Relaxed structures: In3GaAs2Sb2

The amount of Sn in In3GaAs2Sb2 was varied, by putting it in place of one Sb atom (4-fold site) in cells of 32 and 16 atoms. In each cell the atoms and the lattice relaxed.

Sn substituting for Sb (4-fold site) in In3GaAs2Sb2 (Pm), 12.5% Sn, relaxed in r2SCAN:
32
Lattice="3.28 -5.6449 -5.5549 -3.28 -5.6449 5.5549 -9.3894 0 -5.3136" pbc="T T T"
Ga -5.906 -5.645 -10.677
As -4.727 -5.645 -8.309
Sb -2.019 -5.645 -7.927
In 0.649 -5.645 -5.726
In -5.73 -5.645 -5.6
As -3.108 -8.454 -5.413
As -3.108 -2.836 -5.413
Sb -6.669 -8.488 -5.331
Sb -6.669 -2.802 -5.331
Ga -9.045 -5.645 -5.16
Ga -2.909 -5.645 -5.215
In -4.461 -8.471 -2.962
In -4.461 -2.819 -2.962
In -10.784 -8.478 -2.859
As -1.679 -5.645 -2.903
In -10.784 -2.812 -2.859
As -7.982 -5.645 -2.751
Sn 1.075 -5.645 -2.584
In -1.337 -8.449 -2.504
In -1.337 -2.84 -2.504
Sb -5.287 -5.645 -2.409
In -7.707 -8.469 -2.349
In -7.707 -2.821 -2.349
In -2.521 -5.645 -0.153
As -0.046 -8.457 -0.006
In -8.926 -5.645 -0.01
As -0.046 -2.833 -0.006
Sb -3.614 -8.453 0.056
Sb -3.614 -2.837 0.056
Ga -6.104 -5.645 0.315
As -4.91 -5.645 2.684
Sb -2.196 -5.645 3.033

Sn substituting for Sb (4-fold site) in In3GaAs2Sb2 (Pm), 12.5% Sn, relaxed in PBEsol:
32
Lattice="3.1787 -5.6019 -5.5059 -3.1787 -5.6019 5.5059 -9.2106 0 -5.3323" pbc="T T T"
Ga -5.868 -5.602 -10.638
As -4.711 -5.602 -8.288
Sb -1.925 -5.602 -7.925
In 0.519 -5.602 -5.675
In -5.68 -5.602 -5.592
As -3.108 -8.388 -5.432
As -3.108 -2.816 -5.432
Sb -6.534 -8.418 -5.335
Sb -6.534 -2.786 -5.335
Ga -8.905 -5.602 -5.171
Ga -2.858 -5.602 -5.219
In -10.528 -8.409 -2.869
In -4.326 -8.408 -2.944
As -1.709 -5.602 -2.877
In -10.528 -2.795 -2.869
In -4.326 -2.796 -2.944
As -7.858 -5.602 -2.77
Sn 1.098 -5.602 -2.571
In -1.301 -8.388 -2.506
Sb -5.096 -5.602 -2.456
In -1.301 -2.816 -2.506
In -7.51 -8.405 -2.418
In -7.51 -2.799 -2.418
In -8.789 -5.602 -0.059
In -2.547 -5.602 -0.136
As -0.077 -8.396 -0.02
As -0.077 -2.808 -0.02
Sb -3.533 -8.387 0.073
Sb -3.533 -2.817 0.073
Ga -5.953 -5.602 0.272
As -4.839 -5.602 2.66
Sb -2.058 -5.602 3.017

Sn substituting for Sb (4-fold site) in In3GaAs2Sb2 (Pm), 25% Sn, relaxed in r2SCAN:
16
Lattice="3.2487 0 -5.5648 3.0759 5.6239 5.4727 3.0759 -5.6239 5.4727" pbc="T T T"
As 4.649 0 -2.973
In 3.646 0 -0.247
As 6.261 -2.814 -0.089
As 6.261 2.814 -0.089
Ga 0.345 0 0.184
In 4.968 -2.824 2.398
In 4.968 2.824 2.398
As 7.683 0 2.486
Sb 4.103 0 2.924
In 1.745 -2.828 2.959
In 1.745 2.828 2.959
In 6.868 0 5.22
Sb 5.766 -2.786 5.437
Sb 5.766 2.786 5.437
Ga 3.245 0 5.67
Sn 7.184 0 8.368

Sn substituting for Sb (4-fold site) in In3GaAs2Sb2 (Pm), 25% Sn, relaxed in PBEsol:
16
Lattice="3.168 0 -5.5136 3.0322 5.5824 5.4414 3.0322 -5.5824 5.4414" pbc="T T T"
As 4.523 0 -2.929
In 3.552 0 -0.227
As 6.11 -2.785 -0.092
As 6.11 2.785 -0.092
Ga 0.293 0 0.202
In 4.886 -2.806 2.4
In 4.886 2.806 2.4
As 7.517 0 2.491
In 1.72 -2.805 2.925
Sb 4.106 0 2.902
In 1.72 2.805 2.925
In 6.681 0 5.214
Sb 5.701 -2.774 5.426
Sb 5.701 2.774 5.426
Ga 3.224 0 5.628
Sn 7.127 0 8.354
